Relaxed structures: Ta2NbWC3

In Ta2NbWC3, every Nb atom was replaced by Ti, Zr or Mo. Each began in the structure of Ta2NbWC3, and the atoms and the lattice relaxed within its symmetry.

Ta2TiWC3 (R3m), relaxed in PBEsol:
{"group": "R3m", "cell": {"a": 3.069, "c": 29.685}, "sites": [["C", "3a", 0, 0, 0.0054], ["C", "3a", 0, 0, 0.4974], ["C", "3a", 0, 0, 0.9145], ["Ta", "3a", 0, 0, 0.6252], ["Ta", "3a", 0, 0, 0.7899], ["Ti", "3a", 0, 0, 0.2068], ["W", "3a", 0, 0, 0.3759]]}

Ta2ZrWC3 (R3m), unstable to distortion according to a learned potential, relaxed in PBEsol:
{"group": "R3m", "cell": {"a": 3.14, "c": 30.268}, "sites": [["C", "3a", 0, 0, 0.0806], ["C", "3a", 0, 0, 0.5075], ["C", "3a", 0, 0, 0.993], ["Ta", "3a", 0, 0, 0.2131], ["Ta", "3a", 0, 0, 0.372], ["W", "3a", 0, 0, 0.6253], ["Zr", "3a", 0, 0, 0.7934]]}

Ta2MoWC3 (R3m), relaxed in PBEsol:
{"group": "R3m", "cell": {"a": 3.062, "c": 29.955}, "sites": [["C", "3a", 0, 0, 0.0858], ["C", "3a", 0, 0, 0.5035], ["C", "3a", 0, 0, 0.9946], ["Mo", "3a", 0, 0, 0.7947], ["Ta", "3a", 0, 0, 0.2093], ["Ta", "3a", 0, 0, 0.3733], ["W", "3a", 0, 0, 0.6238]]}

Ta2ZrWC3 (R3m), held on the lattice of Ta2NbWC3, relaxed in r2SCAN:
{"group": "R3m", "cell": {"a": 3.105, "c": 30.25}, "sites": [["C", "3a", 0, 0, 0.0808], ["C", "3a", 0, 0, 0.5075], ["C", "3a", 0, 0, 0.9928], ["Ta", "3a", 0, 0, 0.2136], ["Ta", "3a", 0, 0, 0.3719], ["W", "3a", 0, 0, 0.6248], ["Zr", "3a", 0, 0, 0.7937]]}

Ta2ZrWC3 (R3m), held on the lattice of Ta2NbWC3, relaxed in PBEsol:
{"group": "R3m", "cell": {"a": 3.089, "c": 30.081}, "sites": [["C", "3a", 0, 0, 0.0068], ["C", "3a", 0, 0, 0.4926], ["C", "3a", 0, 0, 0.9192], ["Ta", "3a", 0, 0, 0.628], ["Ta", "3a", 0, 0, 0.7866], ["W", "3a", 0, 0, 0.3753], ["Zr", "3a", 0, 0, 0.2065]]}
